Relaxed structures: VCoSi

Biaxial strain was applied to VCoSi in the (001) plane. Positive strain is tensile. Indices refer to the conventional cell of the ordered crystal (F-43m). The atoms and the rest of the lattice relaxed, so that the only stress is the imposed one.

VCoSi (F-43m), relaxed in LDA (Quantum ESPRESSO):
{"group": "F-43m", "cell": {"a": 5.317}, "sites": [["Co", "4d", 0.25, 0.25, 0.75], ["Si", "4b", 0, 0, 0.5], ["V", "4a", 0, 0, 0]]}

VCoSi (F-43m), +0.8% biaxial strain in the (001) plane, relaxed in r2SCAN (VASP):
{"group": "I-4m2", "cell": {"a": 3.836, "c": 5.349}, "sites": [["Co", "2d", 0, 0.5, 0.75], ["Si", "2b", 0, 0, 0.5], ["V", "2a", 0, 0, 0]]}

VCoSi (F-43m), +0.8% biaxial strain in the (001) plane, relaxed in PBEsol (VASP):
{"group": "I-4m2", "cell": {"a": 3.822, "c": 5.328}, "sites": [["Co", "2d", 0, 0.5, 0.75], ["Si", "2b", 0, 0, 0.5], ["V", "2a", 0, 0, 0]]}

VCoSi (F-43m), +0.8% biaxial strain in the (001) plane, relaxed in LDA (Quantum ESPRESSO):
{"group": "I-4m2", "cell": {"a": 3.79, "c": 5.284}, "sites": [["Co", "2d", 0, 0.5, 0.75], ["Si", "2b", 0, 0, 0.5], ["V", "2a", 0, 0, 0]]}

VCoSi (F-43m), +0.8% biaxial strain in the (001) plane, relaxed in MS2 (GPAW):
{"group": "I-4m2", "cell": {"a": 3.84, "c": 5.353}, "sites": [["Co", "2d", 0, 0.5, 0.75], ["Si", "2b", 0, 0, 0.5], ["V", "2a", 0, 0, 0]]}

VCoSi (F-43m), +1.6% biaxial strain in the (001) plane, relaxed in r2SCAN (VASP):
{"group": "I-4m2", "cell": {"a": 3.866, "c": 5.318}, "sites": [["Co", "2d", 0, 0.5, 0.75], ["Si", "2b", 0, 0, 0.5], ["V", "2a", 0, 0, 0]]}

VCoSi (F-43m), +1.6% biaxial strain in the (001) plane, relaxed in PBEsol (VASP):
{"group": "I-4m2", "cell": {"a": 3.852, "c": 5.296}, "sites": [["Co", "2d", 0, 0.5, 0.75], ["Si", "2b", 0, 0, 0.5], ["V", "2a", 0, 0, 0]]}

VCoSi (F-43m), +1.6% biaxial strain in the (001) plane, relaxed in LDA (Quantum ESPRESSO):
{"group": "I-4m2", "cell": {"a": 3.82, "c": 5.252}, "sites": [["Co", "2c", 0, 0.5, 0.25], ["Si", "2b", 0, 0, 0.5], ["V", "2a", 0, 0, 0]]}

VCoSi (F-43m), +1.6% biaxial strain in the (001) plane, relaxed in MS2 (GPAW):
{"group": "I-4m2", "cell": {"a": 3.87, "c": 5.321}, "sites": [["Co", "2d", 0, 0.5, 0.75], ["Si", "2b", 0, 0, 0.5], ["V", "2a", 0, 0, 0]]}

VCoSi (F-43m), +2.4% biaxial strain in the (001) plane, relaxed in r2SCAN (VASP):
{"group": "I-4m2", "cell": {"a": 3.897, "c": 5.289}, "sites": [["Co", "2d", 0, 0.5, 0.75], ["Si", "2b", 0, 0, 0.5], ["V", "2a", 0, 0, 0]]}

VCoSi (F-43m), +2.4% biaxial strain in the (001) plane, relaxed in PBEsol (VASP):
{"group": "I-4m2", "cell": {"a": 3.882, "c": 5.266}, "sites": [["Co", "2d", 0, 0.5, 0.75], ["Si", "2b", 0, 0, 0.5], ["V", "2a", 0, 0, 0]]}

VCoSi (F-43m), +2.4% biaxial strain in the (001) plane, relaxed in LDA (Quantum ESPRESSO):
{"group": "I-4m2", "cell": {"a": 3.85, "c": 5.221}, "sites": [["Co", "2c", 0, 0.5, 0.25], ["Si", "2b", 0, 0, 0.5], ["V", "2a", 0, 0, 0]]}

VCoSi (F-43m), +2.4% biaxial strain in the (001) plane, relaxed in MS2 (GPAW):
{"group": "I-4m2", "cell": {"a": 3.901, "c": 5.291}, "sites": [["Co", "2c", 0, 0.5, 0.25], ["Si", "2b", 0, 0, 0.5], ["V", "2a", 0, 0, 0]]}

VCoSi (F-43m), +2.4% biaxial strain in the (001) plane, other dimensions held, relaxed in r2SCAN (VASP):
{"group": "I-4m2", "cell": {"a": 3.897, "c": 5.381}, "sites": [["Co", "2d", 0, 0.5, 0.75], ["Si", "2b", 0, 0, 0.5], ["V", "2a", 0, 0, 0]]}

VCoSi (F-43m), +2.4% biaxial strain in the (001) plane, other dimensions held, relaxed in PBEsol (VASP):
{"group": "I-4m2", "cell": {"a": 3.882, "c": 5.362}, "sites": [["Co", "2d", 0, 0.5, 0.75], ["Si", "2b", 0, 0, 0.5], ["V", "2a", 0, 0, 0]]}

VCoSi (F-43m), +2.4% biaxial strain in the (001) plane, other dimensions held, relaxed in LDA (Quantum ESPRESSO):
{"group": "I-4m2", "cell": {"a": 3.85, "c": 5.317}, "sites": [["Co", "2c", 0, 0.5, 0.25], ["Si", "2b", 0, 0, 0.5], ["V", "2a", 0, 0, 0]]}

VCoSi (F-43m), +2.4% biaxial strain in the (001) plane, other dimensions held, relaxed in MS2 (GPAW):
{"group": "I-4m2", "cell": {"a": 3.901, "c": 5.387}, "sites": [["Co", "2c", 0, 0.5, 0.25], ["Si", "2b", 0, 0, 0.5], ["V", "2a", 0, 0, 0]]}
